Relaxed structures: Ti

In pure Ti, every Ti atom was replaced by Nb, In or Ta. Each began in the structure of Ti, and the atoms and the lattice relaxed within its symmetry.

In (P63/mmc), relaxed in LDA (VASP):
{"group": "P6_3/mmc", "cell": {"a": 3.243, "c": 5.452}, "sites": [["In", "2c", "1/3", "2/3", 0.25]]}

Ta (P63/mmc), unstable to distortion according to a learned potential, relaxed in LDA (VASP):
{"group": "P6_3/mmc", "cell": {"a": 2.844, "c": 5.071}, "sites": [["Ta", "2c", "1/3", "2/3", 0.25]]}
